Relaxed structures: In2Ga3Al2N7

One point defect at a time was put into In2Ga3Al2N7: N vacancy (next to 3 Ga and 1 In); N vacancy (next to 2 Al, 1 Ga and 1 In). The perfect cell has 42 atoms. Its lattice was held, and the atoms relaxed.

In2Ga3Al2N7 (Cm), relaxed in PBEsol:
{"group": "Cm", "cell": {"a": 10.808, "b": 3.245, "c": 9.745, "beta": 95.54}, "sites": [["Al", "2a", 0.3609, 0.5, 0.4434], ["Al", "2a", 0.4351, 0, 0.7078], ["Ga", "2a", 0.0643, 0.5, 0.2911], ["Ga", "2a", 0.1446, 0, 0.5593], ["Ga", "2a", 0.4963, 0.5, 0.9976], ["In", "2a", 0.2146, 0.5, 0.8456], ["In", "2a", 0.2829, 0, 0.1591], ["N", "2a", 0.0231, 0.5, 0.8882], ["N", "2a", 0.0879, 0, 0.1821], ["N", "2a", 0.1838, 0.5, 0.4563], ["N", "2a", 0.2626, 0, 0.7214], ["N", "2a", 0.3258, 0.5, 0.035], ["N", "2a", 0.3969, 0, 0.3519], ["N", "2a", 0.4712, 0.5, 0.6111]]}

A neutral N vacancy (next to 3 Ga and 1 In) in In2Ga3Al2N7 (Cm), 42-atom cell, relaxed in r2SCAN:
41
Lattice="5.4055 -4.8664 0.0093 -5.4055 -4.8664 -0.0093 0.966 0 -9.7085" pbc="T T T"
Ga 1.045 -6.453 -9.704
Ga 1.045 -3.28 -9.704
Ga -4.392 -4.866 -9.534
N 0.617 -8.073 -8.601
N 0.607 -4.866 -8.614
N 0.617 -1.66 -8.601
In 3.889 -6.496 -8.219
In -1.508 -4.866 -8.243
In 3.889 -3.237 -8.219
N -2.153 -6.479 -7.02
N 3.259 -4.866 -7.01
N -2.153 -3.254 -7.02
Al 1.39 -4.866 -6.866
Al 1.387 -8.1 -6.845
Al 1.387 -1.632 -6.845
N 0.899 -6.48 -5.92
N -4.509 -4.866 -5.938
N 0.899 -3.253 -5.92
Ga -1.035 -6.466 -5.452
Ga -1.035 -3.267 -5.452
Ga 4.369 -4.866 -5.437
N 3.834 -6.508 -4.459
N 3.834 -3.225 -4.459
N -1.555 -4.866 -4.417
Al 1.913 -6.481 -4.288
Al -3.498 -4.866 -4.298
Al 1.913 -3.252 -4.288
N 1.4 -8.118 -3.407
N 1.506 -4.866 -3.377
N 1.4 -1.615 -3.407
Ga -0.477 -8.031 -2.851
Ga -0.477 -1.701 -2.851
Ga -0.367 -4.866 -2.815
N -0.793 -6.451 -1.754
N -0.793 -3.282 -1.754
In 2.849 -4.866 -1.587
In -2.933 -6.504 -1.547
In -2.933 -3.229 -1.547
N 1.954 -6.427 -0.378
N -3.565 -4.866 -0.378
N 1.954 -3.306 -0.378

A neutral N vacancy (next to 3 Ga and 1 In) in In2Ga3Al2N7 (Cm), 42-atom cell, relaxed in PBEsol:
41
Lattice="5.404 -4.868 0.0117 -5.404 -4.868 -0.0117 0.9615 0 -9.6975" pbc="T T T"
Ga 1.035 -6.457 -9.692
Ga 1.035 -3.279 -9.692
Ga -4.404 -4.868 -9.543
N 0.61 -8.077 -8.599
N 0.598 -4.868 -8.609
N 0.61 -1.659 -8.599
In 3.885 -6.498 -8.209
In -1.515 -4.868 -8.235
In 3.885 -3.238 -8.209
N -2.152 -6.482 -7.013
N 3.259 -4.868 -7.003
N -2.152 -3.254 -7.013
Al 1.384 -4.868 -6.86
Al 1.381 -8.104 -6.84
Al 1.381 -1.632 -6.84
N 0.894 -6.483 -5.913
N -4.512 -4.868 -5.934
N 0.894 -3.253 -5.913
Ga -1.033 -6.469 -5.444
Ga 4.368 -4.868 -5.429
Ga -1.033 -3.267 -5.444
N 3.836 -6.508 -4.448
N -1.55 -4.868 -4.412
N 3.836 -3.228 -4.448
Al 1.913 -6.484 -4.28
Al -3.493 -4.868 -4.295
Al 1.913 -3.252 -4.28
N 1.401 -8.122 -3.399
N 1.505 -4.868 -3.367
N 1.401 -1.614 -3.399
Ga -0.474 -8.039 -2.846
Ga -0.371 -4.868 -2.81
Ga -0.474 -1.697 -2.846
N -0.796 -6.459 -1.752
N -0.796 -3.277 -1.752
In 2.836 -4.868 -1.58
In -2.931 -6.505 -1.544
In -2.931 -3.231 -1.544
N 1.952 -6.429 -0.376
N -3.562 -4.868 -0.381
N 1.952 -3.307 -0.376

A neutral N vacancy (next to 2 Al, 1 Ga and 1 In) in In2Ga3Al2N7 (Cm), 42-atom cell, relaxed in r2SCAN:
41
Lattice="5.4055 -4.8664 0.0093 -5.4055 -4.8664 -0.0093 0.966 0 -9.7085" pbc="T T T"
Ga 1.01 -6.479 -9.671
Ga -4.433 -4.866 -9.694
Ga 1.01 -3.254 -9.671
N 0.618 -8.102 -8.604
N 0.612 -4.866 -8.586
N 0.618 -1.631 -8.604
In 3.898 -6.477 -8.246
In -1.506 -4.866 -8.211
In 3.898 -3.256 -8.246
N -2.131 -6.503 -7.003
N 3.277 -4.866 -7.005
N -2.131 -3.23 -7.003
Al 1.404 -8.116 -6.874
Al 1.417 -4.866 -6.86
Al 1.404 -1.616 -6.874
N 0.934 -6.473 -5.888
N -4.489 -4.866 -5.936
N 0.934 -3.259 -5.888
Ga -1.005 -6.481 -5.439
Ga 4.388 -4.866 -5.442
Ga -1.005 -3.252 -5.439
N 3.872 -6.488 -4.425
N -1.536 -4.866 -4.436
N 3.872 -3.245 -4.425
Al 1.989 -6.621 -4.322
Al -3.473 -4.866 -4.306
Al 1.989 -3.112 -4.322
N 1.445 -8.14 -3.398
N 1.445 -1.593 -3.398
Ga -0.43 -8.124 -2.797
Ga -0.434 -4.866 -2.798
Ga -0.43 -1.609 -2.797
N -0.785 -6.491 -1.758
In 2.36 -4.866 -1.769
N 4.58 -4.866 -1.75
N -0.785 -3.241 -1.758
In -2.919 -6.498 -1.512
In -2.919 -3.235 -1.512
N 1.904 -6.431 -0.377
N 1.904 -3.302 -0.377
N -3.516 -4.866 -0.332

A neutral N vacancy (next to 2 Al, 1 Ga and 1 In) in In2Ga3Al2N7 (Cm), 42-atom cell, relaxed in PBEsol:
41
Lattice="5.404 -4.868 0.0117 -5.404 -4.868 -0.0117 0.9615 0 -9.6975" pbc="T T T"
Ga 1.002 -6.482 -9.662
Ga -4.441 -4.868 -9.685
Ga 1.002 -3.254 -9.662
N 0.61 -8.104 -8.598
N 0.603 -4.868 -8.583
N 0.61 -1.631 -8.598
In 3.893 -6.479 -8.237
In -1.511 -4.868 -8.204
In 3.893 -3.257 -8.237
N -2.131 -6.506 -6.998
N 3.276 -4.868 -6.998
N -2.131 -3.23 -6.998
Al 1.398 -8.117 -6.865
Al 1.411 -4.868 -6.856
Al 1.398 -1.618 -6.865
N 0.928 -6.475 -5.882
N -4.491 -4.868 -5.931
N 0.928 -3.261 -5.882
Ga -1.006 -6.485 -5.432
Ga 4.388 -4.868 -5.433
Ga -1.006 -3.251 -5.432
N 3.873 -6.488 -4.418
N -1.527 -4.868 -4.429
N 3.873 -3.248 -4.418
Al 1.985 -6.611 -4.31
Al -3.468 -4.868 -4.302
Al 1.985 -3.125 -4.31
N 1.444 -8.141 -3.388
N 1.444 -1.595 -3.388
Ga -0.431 -8.127 -2.793
Ga -0.433 -4.868 -2.792
Ga -0.431 -1.609 -2.793
N -0.785 -6.493 -1.757
In 2.36 -4.868 -1.763
N -0.785 -3.243 -1.757
N 4.571 -4.868 -1.746
In -2.917 -6.498 -1.511
In -2.917 -3.237 -1.511
N 1.904 -6.433 -0.378
N 1.904 -3.303 -0.378
N -3.517 -4.868 -0.334
